Eu6Pd6P17 (I-43m)

The starting structure is that of Ce6Ni6P17 (I-43m), with Ce replaced by Eu, and Ni replaced by Pd.

VASP relaxed the atoms and the lattice in PBE+U, with PBE PAW potentials (P, Pd, Eu), a 520 eV cutoff, Gaussian smearing of 0.1 eV, U = 6 eV on Eu f and 4×4×4 k-points along the computed cell's own vectors. The spins are collinear and spin–orbit coupling is left out, so no moment has an orbital part. An atom's moment is the part within a sphere round it, so the atoms' moments needn't add up to the cell's. In a test, a search of spin orders like the one below ended with antiparallel spins for three in four known antiferromagnets, and with parallel ones for seven in eight ferromagnets.

Computing times, on virtual CPUs of a shared Intel Xeon server
Method | k-points | Work | Runs | Total CPU time
PBE+U (VASP) | 4×4×4 | 1 cell of 29 atoms, relaxed | 4 | 35 h
A total includes any relaxation, mostly from another method's geometry, and further runs for band edges, spin states, other properties or references, whose cells and meshes can differ.

The PBE+U formation energy is against the pure elements, each relaxed by the same method, and has no fitted corrections. In a test on known compounds, such values lay typically 0.05 eV per atom from measured enthalpies, and over 0.18 in one case of ten. It doesn't show whether the crystal is stable against other compounds.

Net spin moment of the 29-atom cell: PBE+U gives 40.97 μB
Formation energy: PBE+U gives −0.739 eV/atom
Volume: PBE+U gives 20.05 Å³ per atom

In PBE+U the state given has parallel spins, and no gap or one of under 0.1 eV. Its spins started with sizes of 7 μB on Eu. The crystal was first relaxed from a start with parallel spins, and two other patterns of signs were then tried at that geometry. The first state is the one given. The nearest other had antiparallel spins that don't cancel, with a net moment of 27.32 μB for this cell, and lay within 1 meV per atom of Eu of it, above or below. So small a difference leaves the true order open. The relaxation kept the symmetry of the atoms and their starting spins. Any distortions of under 0.02 Å were then averaged out.

The crystal is cubic (I-43m). Its 29-atom cell in extended XYZ format, in Å:
29
Lattice="-5.2582 5.2582 5.2582 5.2582 -5.2582 5.2582 5.2582 5.2582 -5.2582" pbc="T T T"
P -2.214 2.214 4.508
P 6.008 2.214 2.214
P -2.214 4.508 2.214
P 2.214 -2.214 4.508
P 4.508 -2.214 2.214
P 2.214 6.008 2.214
P 2.214 2.214 6.008
P 4.508 2.214 -2.214
P 2.214 4.508 -2.214
P 3.044 3.044 0.75
P 0.75 3.044 3.044
P 3.044 0.75 3.044
P -2.292 2.292 2.292
P 2.292 -2.292 2.292
P 2.292 2.292 -2.292
P 2.966 2.966 2.966
P 0 0 0
Pd 2.629 0 5.258
Pd 0 2.629 5.258
Pd 5.258 0 2.629
Pd 5.258 2.629 0
Pd 2.629 5.258 0
Pd 0 5.258 2.629
Eu 7.577 0 0
Eu 0 2.94 0
Eu 0 0 2.94
Eu 2.94 0 0
Eu 0 7.577 0
Eu 0 0 7.577

Spin moments in μB, in the same order of atoms:
PBE+U: −0.03 −0.03 −0.03 −0.03 −0.03 −0.03 −0.03 −0.03 −0.03 −0.03 −0.03 −0.03 −0.01 −0.01 −0.01 −0.01 −0.11 −0.03 −0.03 −0.03 −0.03 −0.03 −0.03 6.67 6.67 6.67 6.67 6.67 6.67